Hexagonal SrAu2 from first principles

The starting structure is that of SrIn2 (P6_3/mmc), with In replaced by Au.

Structure relaxed by PBE in the program VASP. Relaxed separately: the machine-learned potential PET-OMAD-S and r2SCAN (VASP).

Computing times, on virtual CPUs of a shared server
Method | k-points | One run
PBE (VASP) | 9×9×10 | 36 s on 1 CPU
r2SCAN (VASP) | 9×9×10 | 82 s on 1 CPU
PET-OMAD-S | n/a | under 1 s on 1 CPU
One run is the wall time to compute the 3-atom cell from scratch, at fixed geometry with those k-points, plus any analysis of its bands, orbitals and charges, which differs between methods.

The density of states is a broadened average over interpolated bands, and can be 20% or more from the value at the Fermi level itself. The Fermi velocity is from interpolated bands, which at times puts it 10 to 20% too low.

Property | PBE | PET-OMAD-S | r2SCAN
Formation energy (eV/atom) | −0.745 | −0.665 | n/a
Volume per atom (Å³) | 26.19 | 24.47 | 25.47
Bulk modulus (GPa) | 52 | 57 | n/a
Density of states at E_F (states/eV per atom) | 0.32 | n/a | 0.30
Shear modulus (GPa) | 17 | 19 | n/a
Debye temperature from elasticity (K) | 144 | 153 | n/a
Highest phonon at Γ (cm⁻¹) | 115 | 129 | 121
Mean Fermi velocity (10⁵ m/s) | 8.1 | n/a | 8.5

It has no band gap in PBE, and the states at the Fermi level are mainly Au p and Au d.

At 0 K, PBE finds no imaginary vibration at the zone centre, though PET-OMAD-S finds a vibration that is very soft or unstable.

Hexagonal, P6/mmm (No. 191), with a = 4.800 Å, c = 3.938 Å
Sr 1b (0, 0, 1/2)
Au 2c (1/3, 2/3, 0)